Relaxed structures: Cd3BN3

A uniaxial stress strained Cd3BN3 along [100]. Positive strain is tensile. Indices refer to the conventional cell of the ordered crystal (P4/mmm). The atoms and the rest of the lattice relaxed, so that the only stress is the imposed one.

Cd3BN3 (P4/mmm), -1% uniaxial strain along [100], relaxed in PBEsol:
{"group": "Pmmm", "cell": {"a": 3.265, "b": 3.31, "c": 8.502}, "sites": [["B", "1c", 0, 0, 0.5], ["Cd", "1a", 0, 0, 0], ["Cd", "2t", 0.5, 0.5, 0.268], ["N", "1f", 0.5, 0.5, 0], ["N", "2q", 0, 0, 0.3405]]}

Cd3BN3 (P4/mmm), +1% uniaxial strain along [100], relaxed in PBEsol:
{"group": "Pmmm", "cell": {"a": 3.286, "b": 3.331, "c": 8.457}, "sites": [["B", "1c", 0, 0, 0.5], ["Cd", "1a", 0, 0, 0], ["Cd", "2t", 0.5, 0.5, 0.2685], ["N", "1f", 0.5, 0.5, 0], ["N", "2q", 0, 0, 0.3395]]}

Cd3BN3 (P4/mmm), +2% uniaxial strain along [100], relaxed in PBEsol:
{"group": "Pmmm", "cell": {"a": 3.274, "b": 3.364, "c": 8.433}, "sites": [["B", "1c", 0, 0, 0.5], ["Cd", "1a", 0, 0, 0], ["Cd", "2t", 0.5, 0.5, 0.2688], ["N", "1f", 0.5, 0.5, 0], ["N", "2q", 0, 0, 0.339]]}

Cd3BN3 (P4/mmm), +2% uniaxial strain along [100], other dimensions held, relaxed in PBEsol:
{"group": "Pmmm", "cell": {"a": 3.298, "b": 3.364, "c": 8.48}, "sites": [["B", "1c", 0, 0, 0.5], ["Cd", "1a", 0, 0, 0], ["Cd", "2t", 0.5, 0.5, 0.2684], ["N", "1f", 0.5, 0.5, 0], ["N", "2q", 0, 0, 0.3397]]}
